Relaxed structures: PdTe2

In PdTe2, every Pd atom was replaced by Ni, Ir or Pt. Each began in the structure of PdTe2, and the atoms and the lattice relaxed within its symmetry.

PdTe2 (P-3m1), relaxed in PBEsol (VASP):
{"group": "P-3m1", "cell": {"a": 4.039, "c": 5.074}, "sites": [["Pd", "1a", 0, 0, 0], ["Te", "2d", "1/3", "2/3", 0.2671]]}

PdTe2 (P-3m1), relaxed in WC (Quantum ESPRESSO):
{"group": "P-3m1", "cell": {"a": 4.061, "c": 5.073}, "sites": [["Pd", "1a", 0, 0, 0], ["Te", "2d", "1/3", "2/3", 0.2706]]}

PdTe2 (P-3m1), relaxed in MS2 (VASP):
{"group": "P-3m1", "cell": {"a": 4.037, "c": 5.052}, "sites": [["Pd", "1a", 0, 0, 0], ["Te", "2d", "1/3", "2/3", 0.2677]]}

NiTe2 (P-3m1), relaxed in PBEsol (VASP):
{"group": "P-3m1", "cell": {"a": 3.831, "c": 5.142}, "sites": [["Ni", "1a", 0, 0, 0], ["Te", "2d", "1/3", "2/3", 0.2521]]}

NiTe2 (P-3m1), relaxed in WC (Quantum ESPRESSO):
{"group": "P-3m1", "cell": {"a": 3.855, "c": 5.148}, "sites": [["Ni", "1a", 0, 0, 0], ["Te", "2d", "1/3", "2/3", 0.2543]]}

IrTe2 (P-3m1), relaxed in PBEsol (VASP):
{"group": "P-3m1", "cell": {"a": 3.937, "c": 5.326}, "sites": [["Ir", "1a", 0, 0, 0], ["Te", "2d", "1/3", "2/3", 0.255]]}

IrTe2 (P-3m1), relaxed in WC (Quantum ESPRESSO):
{"group": "P-3m1", "cell": {"a": 3.958, "c": 5.33}, "sites": [["Ir", "1a", 0, 0, 0], ["Te", "2d", "1/3", "2/3", 0.2582]]}

PtTe2 (P-3m1), relaxed in WC (Quantum ESPRESSO):
{"group": "P-3m1", "cell": {"a": 4.069, "c": 5.109}, "sites": [["Pt", "1a", 0, 0, 0], ["Te", "2d", "1/3", "2/3", 0.2657]]}

PtTe2 (P-3m1), relaxed in MS2 (VASP):
{"group": "P-3m1", "cell": {"a": 4.039, "c": 5.086}, "sites": [["Pt", "1a", 0, 0, 0], ["Te", "2d", "1/3", "2/3", 0.2627]]}

NiTe2 (P-3m1), held on the lattice of PdTe2, relaxed in PBEsol (VASP):
{"group": "P-3m1", "cell": {"a": 4.039, "c": 5.074}, "sites": [["Ni", "1a", 0, 0, 0], ["Te", "2d", "1/3", "2/3", 0.2425]]}

NiTe2 (P-3m1), held on the lattice of PdTe2, relaxed in WC (Quantum ESPRESSO):
{"group": "P-3m1", "cell": {"a": 4.061, "c": 5.072}, "sites": [["Ni", "1a", 0, 0, 0], ["Te", "2d", "1/3", "2/3", 0.2449]]}
